Relaxed structures: SnSiGe2

In SnSiGe2, every Sn atom was replaced by Zr, Hf, Ta or Pb. Each began in the structure of SnSiGe2, and the atoms and the lattice relaxed within its symmetry.

TaSiGe2 (P-4m2), unstable to distortion according to a learned potential, relaxed in PBE (GPAW):
{"group": "P-4m2", "cell": {"a": 3.962, "c": 6.123}, "sites": [["Ge", "2g", 0, 0.5, 0.2651], ["Si", "1c", 0.5, 0.5, 0.5], ["Ta", "1a", 0, 0, 0]]}

PbSiGe2 (P-4m2), relaxed in PBE (GPAW):
{"group": "P-4m2", "cell": {"a": 4.209, "c": 6.106}, "sites": [["Ge", "2g", 0, 0.5, 0.2818], ["Pb", "1a", 0, 0, 0], ["Si", "1c", 0.5, 0.5, 0.5]]}

PbSiGe2 (Pmm2), held on the lattice of SnSiGe2, relaxed in PBE (GPAW):
{"group": "Pmm2", "cell": {"a": 4.159, "b": 4.16, "c": 5.94}, "sites": [["Ge", "1b", 0, 0.5, 0.1993], ["Ge", "1c", 0.5, 0, 0.7638], ["Pb", "1d", 0.5, 0.5, 0.4816], ["Si", "1a", 0, 0, 0.9816]]}
